Relaxed structures: Ga2AlN3

The Al and Ga atoms of Ga2AlN3 were arranged in different patterns on the sites that they share. All patterns used one cell of 12 atoms with 6 of these sites, and the atoms and the lattice relaxed.

Ga2AlN3 (P3m1), P3m1 order with 33% unlike pairs, relaxed in LDA:
{"group": "P3m1", "cell": {"a": 3.13, "c": 15.245}, "sites": [["Al", "1b", "1/3", "2/3", 0.3354], ["Al", "1b", "1/3", "2/3", 0.6663], ["Ga", "1b", "1/3", "2/3", 0.0004], ["Ga", "1c", "2/3", "1/3", 0.1693], ["Ga", "1c", "2/3", "1/3", 0.5001], ["Ga", "1c", "2/3", "1/3", 0.8312], ["N", "1b", "1/3", "2/3", 0.2119], ["N", "1b", "1/3", "2/3", 0.5429], ["N", "1b", "1/3", "2/3", 0.8734], ["N", "1c", "2/3", "1/3", 0.0423], ["N", "1c", "2/3", "1/3", 0.3728], ["N", "1c", "2/3", "1/3", 0.7038]]}

Ga2AlN3 (P63mc), relaxed in LDA:
{"group": "P6_3mc", "cell": {"a": 3.13, "c": 15.246}, "sites": [["Al", "2b", "1/3", "2/3", 0.6644], ["Ga", "2b", "1/3", "2/3", 0.3292], ["Ga", "2b", "1/3", "2/3", 0.9984], ["N", "2b", "1/3", "2/3", 0.2019], ["N", "2b", "1/3", "2/3", 0.5409], ["N", "2b", "1/3", "2/3", 0.8714]]}

Ga2AlN3 (P3m1), P3m1 order with 17% unlike pairs, relaxed in LDA:
{"group": "P3m1", "cell": {"a": 3.131, "c": 15.237}, "sites": [["Al", "1b", "1/3", "2/3", 0.6669], ["Al", "1c", "2/3", "1/3", 0.8284], ["Ga", "1b", "1/3", "2/3", 0.3318], ["Ga", "1b", "1/3", "2/3", 0.9935], ["Ga", "1c", "2/3", "1/3", 0.1627], ["Ga", "1c", "2/3", "1/3", 0.5008], ["N", "1b", "1/3", "2/3", 0.2046], ["N", "1b", "1/3", "2/3", 0.5434], ["N", "1b", "1/3", "2/3", 0.866], ["N", "1c", "2/3", "1/3", 0.0356], ["N", "1c", "2/3", "1/3", 0.3737], ["N", "1c", "2/3", "1/3", 0.705]]}
